Relaxed structures from a DFT study of B on W's site in WSe2 (P63/mmc)

They can include metastable forms and reference structures, such as a clean host or a free molecule. Learned potentials proposed many of the starting structures, and made any amorphous part.

A periodic cell (BSe36W17, charge +1, atomic moments summing to 1.6 μB), relaxed in HSE06:
54
Lattice="9.9001 0 0 4.95 8.5737 0 0 0 13.1509" pbc="T T T"
Se 1.728 0.928 1.543
Se 4.963 0.933 1.617
Se 3.382 3.869 1.611
Se 8.3 6.627 1.622
Se 4.939 6.655 1.644
Se 6.693 3.79 1.739
Se 11.504 6.62 1.655
Se 8.223 0.907 1.801
Se 9.902 3.638 1.842
B 10.989 2.308 2.929
W 3.361 1.966 3.238
W 6.618 7.579 3.228
W 6.507 1.843 3.335
W 11.618 4.737 3.328
W 4.988 4.756 3.313
W 13.14 7.522 3.315
W 9.868 7.632 3.311
W 8.279 4.857 3.419
Se 1.323 1.161 4.584
Se 8.196 0.896 4.884
Se 4.977 6.688 4.928
Se 4.862 0.951 4.98
Se 3.345 3.806 4.968
Se 6.633 3.794 4.98
Se 9.877 3.961 5.025
Se 11.513 6.643 4.98
Se 8.206 6.794 5
Se 3.287 1.904 8.22
Se 6.594 1.898 8.216
Se 9.89 1.902 8.219
Se 4.943 4.763 8.221
Se 8.242 4.765 8.219
Se 11.543 4.761 8.22
Se 6.589 7.627 8.224
Se 9.891 7.621 8.223
Se 13.192 7.623 8.219
W 1.644 0.96 9.865
W 4.947 0.959 9.858
W 8.245 0.955 9.86
W 3.297 3.814 9.859
W 6.6 3.81 9.857
W 9.897 3.813 9.857
W 4.946 6.675 9.861
W 8.245 6.673 9.861
W 11.548 6.671 9.859
Se 3.295 1.908 11.5
Se 6.593 1.902 11.502
Se 9.887 1.907 11.501
Se 4.946 4.761 11.497
Se 8.243 4.759 11.498
Se 11.541 4.76 11.501
Se 6.591 7.62 11.501
Se 9.893 7.62 11.498
Se 13.189 7.622 11.502

A periodic cell (BSe36W17, atomic moments summing to 2.7 μB), relaxed in HSE06:
54
Lattice="9.9001 0 0 4.95 8.5737 0 0 0 13.1509" pbc="T T T"
Se 8.118 0.874 1.414
Se 4.869 0.927 1.619
Se 11.486 6.607 1.621
Se 6.591 3.857 1.672
Se 4.983 6.634 1.673
Se 8.253 6.673 1.673
Se 1.521 0.948 1.83
Se 9.834 3.705 1.827
Se 3.232 3.772 1.755
B 9.616 1.743 2.459
W 6.533 1.898 3.198
W 13.16 7.563 3.199
W 4.922 4.742 3.329
W 9.914 7.629 3.32
W 3.347 1.85 3.39
W 8.211 4.844 3.382
W 11.528 4.826 3.391
W 6.646 7.544 3.381
Se 8.751 1.242 4.315
Se 6.603 3.768 4.938
Se 4.914 6.685 4.939
Se 1.753 0.871 5.016
Se 5.064 0.945 4.977
Se 3.276 3.795 4.991
Se 9.878 3.945 5.019
Se 8.303 6.703 5.03
Se 11.601 6.769 4.976
Se 3.304 1.905 8.206
Se 6.611 1.904 8.213
Se 9.9 1.904 8.21
Se 4.955 4.765 8.207
Se 8.256 4.764 8.208
Se 11.552 4.766 8.207
Se 6.603 7.623 8.209
Se 9.906 7.623 8.213
Se 13.205 7.629 8.214
W 1.66 0.959 9.848
W 4.959 0.961 9.85
W 3.309 3.816 9.847
W 6.61 3.819 9.848
W 9.91 3.816 9.848
W 4.962 6.674 9.85
W 8.258 6.674 9.849
W 8.262 0.96 9.86
W 11.561 6.673 9.85
Se 3.301 1.907 11.49
Se 6.6 1.912 11.49
Se 9.909 1.909 11.493
Se 4.953 4.763 11.489
Se 8.255 4.765 11.49
Se 11.555 4.761 11.49
Se 6.606 7.623 11.491
Se 9.904 7.623 11.489
Se 13.206 7.615 11.491

A periodic cell (BSe36W17, charge +1), relaxed in DD-RSH-CAM:
54
Lattice="9.9001 0 0 4.95 8.5737 0 0 0 13.1509" pbc="T T T"
Se 8.132 0.877 1.412
Se 6.561 3.85 1.645
Se 4.966 6.606 1.641
Se 8.258 6.677 1.615
Se 4.87 0.938 1.662
Se 11.494 6.605 1.665
Se 1.539 0.912 1.815
Se 9.812 3.741 1.813
Se 3.212 3.761 1.81
B 9.653 1.762 2.415
W 6.573 1.952 3.204
W 13.232 7.567 3.201
W 4.945 4.756 3.342
W 9.883 7.615 3.322
W 3.324 1.827 3.432
W 11.496 4.816 3.433
W 8.142 4.887 3.363
W 6.645 7.461 3.359
Se 8.799 1.265 4.288
Se 5.084 0.946 4.949
Se 11.611 6.785 4.945
Se 1.751 0.834 4.997
Se 3.282 3.799 5.01
Se 6.615 3.76 4.963
Se 9.846 3.965 5.001
Se 4.912 6.698 4.963
Se 8.286 6.695 5.073
Se 3.302 1.902 8.21
Se 6.61 1.903 8.216
Se 9.901 1.904 8.217
Se 4.952 4.763 8.211
Se 8.257 4.763 8.214
Se 11.549 4.766 8.211
Se 6.603 7.626 8.216
Se 9.908 7.625 8.219
Se 13.205 7.628 8.218
W 4.959 0.963 9.849
W 3.306 3.815 9.844
W 6.609 3.818 9.846
W 9.91 3.816 9.85
W 4.961 6.673 9.848
W 8.259 6.675 9.848
W 11.562 6.672 9.85
W 1.659 0.96 9.851
W 8.262 0.96 9.859
Se 3.302 1.909 11.486
Se 6.6 1.913 11.485
Se 9.907 1.909 11.491
Se 4.95 4.762 11.482
Se 8.253 4.764 11.484
Se 11.555 4.762 11.486
Se 6.604 7.622 11.485
Se 9.905 7.623 11.484
Se 13.206 7.613 11.485

A periodic cell (BSe36W17, atomic moments summing to 0.9 μB), relaxed in DD-RSH-CAM:
54
Lattice="9.9001 0 0 4.95 8.5737 0 0 0 13.1509" pbc="T T T"
Se 8.153 0.889 1.421
Se 4.892 0.942 1.67
Se 6.544 3.854 1.656
Se 4.96 6.592 1.652
Se 11.509 6.623 1.671
Se 8.257 6.675 1.657
Se 1.545 0.912 1.801
Se 9.817 3.743 1.799
Se 3.191 3.751 1.802
B 9.676 1.776 2.413
W 6.591 1.957 3.221
W 13.243 7.58 3.22
W 4.91 4.736 3.344
W 8.154 4.834 3.349
W 6.609 7.496 3.349
W 9.903 7.625 3.331
W 3.321 1.819 3.423
W 11.485 4.821 3.425
Se 8.846 1.294 4.266
Se 1.74 0.84 4.992
Se 5.087 0.954 4.954
Se 3.256 3.787 5.012
Se 6.591 3.777 4.962
Se 9.849 3.948 4.995
Se 4.915 6.672 4.963
Se 8.273 6.684 5.032
Se 11.618 6.787 4.954
Se 3.303 1.902 8.208
Se 6.611 1.904 8.215
Se 9.9 1.904 8.214
Se 4.952 4.763 8.21
Se 8.256 4.763 8.213
Se 11.549 4.766 8.209
Se 6.602 7.625 8.213
Se 9.908 7.624 8.215
Se 13.205 7.629 8.216
W 1.658 0.959 9.85
W 4.958 0.961 9.849
W 3.305 3.814 9.845
W 6.608 3.818 9.848
W 4.96 6.673 9.849
W 8.258 6.675 9.848
W 8.261 0.959 9.86
W 9.909 3.816 9.85
W 11.56 6.673 9.85
Se 3.302 1.907 11.488
Se 6.6 1.912 11.487
Se 9.908 1.909 11.493
Se 4.949 4.762 11.484
Se 8.253 4.765 11.487
Se 11.554 4.763 11.488
Se 6.605 7.622 11.488
Se 9.904 7.622 11.486
Se 13.206 7.614 11.488

A periodic cell (BSe36W17, charge -1, atomic moments summing to 1.8 μB), relaxed in DD-RSH-CAM:
54
Lattice="9.9001 0 0 4.95 8.5737 0 0 0 13.1509" pbc="T T T"
Se 1.764 0.898 1.544
Se 4.95 0.91 1.533
Se 8.141 0.904 1.545
Se 3.244 3.829 1.632
Se 6.65 3.853 1.627
Se 8.325 6.595 1.592
Se 11.497 6.593 1.594
Se 4.962 6.682 1.569
Se 9.903 3.214 2.264
W 3.392 1.89 3.198
W 6.5 1.905 3.186
W 4.942 4.776 3.226
W 6.655 7.612 3.167
W 13.148 7.594 3.172
W 9.909 7.623 3.252
W 8.229 4.842 3.356
W 11.568 4.824 3.357
B 9.904 2.226 4.079
Se 1.584 1.064 4.74
Se 8.316 1.07 4.717
Se 4.964 6.731 4.803
Se 4.963 0.949 4.91
Se 3.333 3.801 4.882
Se 6.568 3.808 4.877
Se 8.224 6.773 4.932
Se 11.584 6.758 4.936
Se 9.887 3.971 5.125
Se 3.298 1.896 8.213
Se 6.601 1.896 8.213
Se 9.898 1.894 8.214
Se 4.949 4.758 8.214
Se 8.243 4.76 8.217
Se 11.555 4.759 8.216
Se 6.596 7.618 8.217
Se 9.9 7.617 8.218
Se 13.201 7.618 8.216
W 9.904 3.807 9.846
W 1.654 0.951 9.857
W 4.954 0.953 9.855
W 8.254 0.951 9.858
W 3.304 3.806 9.854
W 6.602 3.807 9.854
W 4.954 6.668 9.855
W 8.251 6.667 9.855
W 11.557 6.667 9.855
Se 3.299 1.899 11.495
Se 6.601 1.899 11.496
Se 9.899 1.903 11.496
Se 4.949 4.755 11.492
Se 8.252 4.752 11.489
Se 11.546 4.753 11.491
Se 6.6 7.615 11.497
Se 9.9 7.613 11.491
Se 13.199 7.615 11.497

A periodic cell (BSe36W17, charge -3), relaxed in DD-RSH-CAM:
54
Lattice="9.9001 0 0 4.95 8.5737 0 0 0 13.1509" pbc="T T T"
Se 1.741 0.889 1.524
Se 9.888 3.927 1.524
Se 5.052 0.953 1.583
Se 3.274 3.799 1.588
Se 6.589 3.782 1.618
Se 4.913 6.673 1.618
Se 8.293 6.698 1.57
Se 11.597 6.763 1.59
Se 8.727 1.23 2.22
W 3.357 1.861 3.179
W 4.926 4.751 3.233
W 8.207 4.817 3.185
W 11.533 4.829 3.177
W 6.617 7.549 3.187
W 9.912 7.634 3.244
W 6.538 1.923 3.351
W 13.187 7.56 3.353
B 9.626 1.746 4.03
Se 1.516 0.967 4.683
Se 9.848 3.687 4.69
Se 3.245 3.783 4.82
Se 4.89 0.94 4.941
Se 6.589 3.87 4.885
Se 4.992 6.627 4.891
Se 11.506 6.626 4.932
Se 8.249 6.672 4.864
Se 8.153 0.894 5.113
Se 3.3 1.907 8.218
Se 6.601 1.911 8.217
Se 9.912 1.913 8.22
Se 4.952 4.763 8.215
Se 8.259 4.767 8.221
Se 11.551 4.761 8.219
Se 6.605 7.626 8.219
Se 9.902 7.625 8.222
Se 13.207 7.619 8.216
W 1.66 0.958 9.868
W 4.955 0.963 9.862
W 8.263 0.96 9.852
W 3.308 3.814 9.861
W 6.608 3.82 9.86
W 9.909 3.819 9.87
W 4.961 6.672 9.86
W 8.254 6.677 9.865
W 11.561 6.672 9.859
Se 3.305 1.906 11.515
Se 6.611 1.907 11.499
Se 9.902 1.905 11.509
Se 4.956 4.765 11.509
Se 8.252 4.766 11.511
Se 11.554 4.768 11.511
Se 6.601 7.625 11.513
Se 9.908 7.625 11.503
Se 13.207 7.627 11.498

A periodic cell (BSe36W17, charge -2, atomic moments summing to 0.9 μB), relaxed in DD-RSH-CAM:
54
Lattice="9.9001 0 0 4.95 8.5737 0 0 0 13.1509" pbc="T T T"
Se 1.743 0.872 1.542
Se 9.874 3.942 1.535
Se 5.076 0.953 1.583
Se 3.249 3.785 1.574
Se 6.58 3.782 1.608
Se 4.91 6.664 1.606
Se 8.278 6.69 1.563
Se 11.609 6.784 1.589
Se 8.783 1.262 2.243
W 3.35 1.824 3.16
W 4.906 4.737 3.221
W 8.177 4.808 3.195
W 11.498 4.843 3.158
W 6.594 7.529 3.198
W 9.915 7.635 3.232
W 6.568 1.941 3.339
W 13.219 7.574 3.34
B 9.661 1.766 4.069
Se 1.526 0.941 4.712
Se 9.829 3.708 4.715
Se 3.207 3.762 4.78
Se 4.903 0.94 4.919
Se 6.56 3.866 4.888
Se 4.974 6.604 4.893
Se 11.512 6.635 4.913
Se 8.249 6.672 4.862
Se 8.168 0.902 5.116
Se 3.303 1.908 8.205
Se 6.604 1.913 8.205
Se 9.913 1.914 8.206
Se 4.953 4.765 8.205
Se 8.26 4.768 8.207
Se 11.552 4.765 8.208
Se 6.608 7.627 8.207
Se 9.906 7.625 8.209
Se 13.209 7.62 8.205
W 4.96 0.964 9.846
W 8.265 0.962 9.837
W 3.309 3.817 9.847
W 6.612 3.822 9.845
W 4.963 6.675 9.846
W 8.26 6.677 9.85
W 11.562 6.676 9.847
W 1.662 0.962 9.851
W 9.91 3.82 9.853
Se 3.307 1.907 11.493
Se 6.613 1.908 11.482
Se 9.903 1.907 11.491
Se 4.955 4.765 11.488
Se 8.255 4.766 11.491
Se 11.556 4.768 11.492
Se 6.605 7.625 11.491
Se 9.909 7.627 11.487
Se 13.209 7.63 11.483

A periodic cell (BSe36W17, charge -1), relaxed in DD-RSH-CAM:
54
Lattice="9.9001 0 0 4.95 8.5737 0 0 0 13.1509" pbc="T T T"
Se 1.783 0.904 1.567
Se 4.957 0.941 1.571
Se 8.134 0.912 1.578
Se 3.275 3.845 1.595
Se 6.617 3.868 1.596
Se 11.481 6.548 1.588
Se 8.338 6.551 1.592
Se 4.968 6.733 1.567
Se 9.902 3.144 2.292
W 6.719 7.632 3.144
W 13.088 7.612 3.146
W 3.383 1.963 3.216
W 6.51 1.983 3.217
W 4.934 4.811 3.22
W 9.909 7.588 3.24
W 8.189 4.76 3.341
W 11.603 4.76 3.34
B 9.906 2.163 4.105
Se 8.283 1.063 4.743
Se 1.621 1.051 4.76
Se 4.965 6.811 4.755
Se 4.961 0.948 4.885
Se 3.361 3.839 4.911
Se 6.528 3.855 4.911
Se 8.236 6.729 4.91
Se 11.571 6.722 4.913
Se 9.886 3.928 5.113
Se 3.3 1.897 8.213
Se 6.599 1.898 8.213
Se 9.899 1.894 8.213
Se 4.949 4.763 8.216
Se 8.244 4.761 8.216
Se 11.555 4.759 8.215
Se 6.597 7.617 8.217
Se 9.9 7.617 8.217
Se 13.2 7.618 8.216
W 9.904 3.807 9.845
W 1.655 0.952 9.856
W 4.954 0.954 9.856
W 8.253 0.952 9.857
W 3.304 3.808 9.854
W 6.603 3.809 9.854
W 4.953 6.672 9.858
W 8.253 6.668 9.856
W 11.556 6.667 9.855
Se 3.299 1.9 11.494
Se 6.601 1.9 11.495
Se 9.899 1.903 11.494
Se 4.949 4.759 11.492
Se 8.253 4.752 11.49
Se 11.545 4.752 11.49
Se 6.602 7.617 11.497
Se 9.901 7.614 11.493
Se 13.195 7.619 11.498

A periodic cell (BSe36W17, charge +1, atomic moments summing to 1.6 μB), relaxed in DD-RSH-CAM:
54
Lattice="9.9001 0 0 4.95 8.5737 0 0 0 13.1509" pbc="T T T"
Se 1.727 0.927 1.544
Se 4.963 0.935 1.622
Se 3.382 3.87 1.614
Se 8.3 6.625 1.628
Se 4.939 6.655 1.646
Se 6.692 3.791 1.74
Se 11.505 6.618 1.66
Se 8.222 0.905 1.8
Se 9.9 3.636 1.843
B 10.985 2.305 2.927
W 3.359 1.968 3.237
W 6.616 7.581 3.228
W 6.511 1.848 3.336
W 11.618 4.735 3.329
W 4.989 4.756 3.314
W 13.143 7.524 3.315
W 9.87 7.632 3.311
W 8.277 4.849 3.419
Se 1.32 1.161 4.581
Se 8.195 0.895 4.885
Se 4.979 6.688 4.926
Se 4.862 0.952 4.975
Se 3.346 3.806 4.966
Se 6.631 3.795 4.981
Se 9.879 3.961 5.024
Se 11.514 6.642 4.976
Se 8.207 6.792 4.994
Se 3.288 1.904 8.223
Se 6.595 1.898 8.22
Se 9.891 1.903 8.223
Se 4.943 4.764 8.224
Se 8.242 4.765 8.223
Se 11.543 4.761 8.223
Se 6.588 7.627 8.227
Se 9.891 7.621 8.226
Se 13.191 7.623 8.222
W 1.644 0.96 9.865
W 4.948 0.959 9.858
W 8.246 0.956 9.86
W 3.297 3.814 9.859
W 6.6 3.811 9.857
W 9.897 3.813 9.857
W 4.946 6.676 9.861
W 8.245 6.673 9.86
W 11.549 6.672 9.859
Se 3.295 1.908 11.496
Se 6.594 1.902 11.499
Se 9.887 1.907 11.498
Se 4.946 4.761 11.493
Se 8.242 4.759 11.495
Se 11.541 4.76 11.497
Se 6.59 7.62 11.498
Se 9.893 7.62 11.494
Se 13.189 7.622 11.499

A periodic cell (BSe36W17, atomic moments summing to 2.7 μB), relaxed in DD-RSH-CAM:
54
Lattice="9.9001 0 0 4.95 8.5737 0 0 0 13.1509" pbc="T T T"
Se 8.119 0.874 1.415
Se 4.87 0.927 1.623
Se 11.487 6.607 1.626
Se 6.59 3.857 1.675
Se 4.982 6.633 1.676
Se 8.253 6.673 1.679
Se 1.522 0.947 1.831
Se 9.834 3.706 1.828
Se 3.231 3.771 1.759
B 9.618 1.744 2.456
W 6.537 1.9 3.198
W 13.162 7.565 3.199
W 4.921 4.741 3.329
W 9.914 7.629 3.32
W 3.345 1.85 3.39
W 8.21 4.841 3.383
W 11.527 4.822 3.392
W 6.642 7.545 3.382
Se 8.757 1.244 4.311
Se 6.601 3.767 4.936
Se 4.912 6.684 4.937
Se 1.752 0.869 5.015
Se 5.065 0.946 4.971
Se 3.274 3.793 4.989
Se 9.876 3.945 5.018
Se 8.302 6.702 5.025
Se 11.602 6.768 4.971
Se 3.304 1.905 8.21
Se 6.611 1.904 8.216
Se 9.901 1.904 8.214
Se 4.955 4.766 8.211
Se 8.256 4.765 8.212
Se 11.552 4.766 8.211
Se 6.604 7.624 8.212
Se 9.906 7.624 8.216
Se 13.206 7.629 8.218
W 1.66 0.959 9.848
W 4.959 0.962 9.85
W 3.309 3.817 9.847
W 6.61 3.819 9.848
W 9.91 3.817 9.848
W 4.962 6.674 9.85
W 8.259 6.675 9.849
W 8.262 0.96 9.86
W 11.561 6.673 9.85
Se 3.301 1.907 11.486
Se 6.6 1.913 11.487
Se 9.909 1.909 11.49
Se 4.953 4.763 11.486
Se 8.255 4.765 11.487
Se 11.554 4.762 11.486
Se 6.606 7.623 11.487
Se 9.904 7.623 11.485
Se 13.207 7.615 11.487
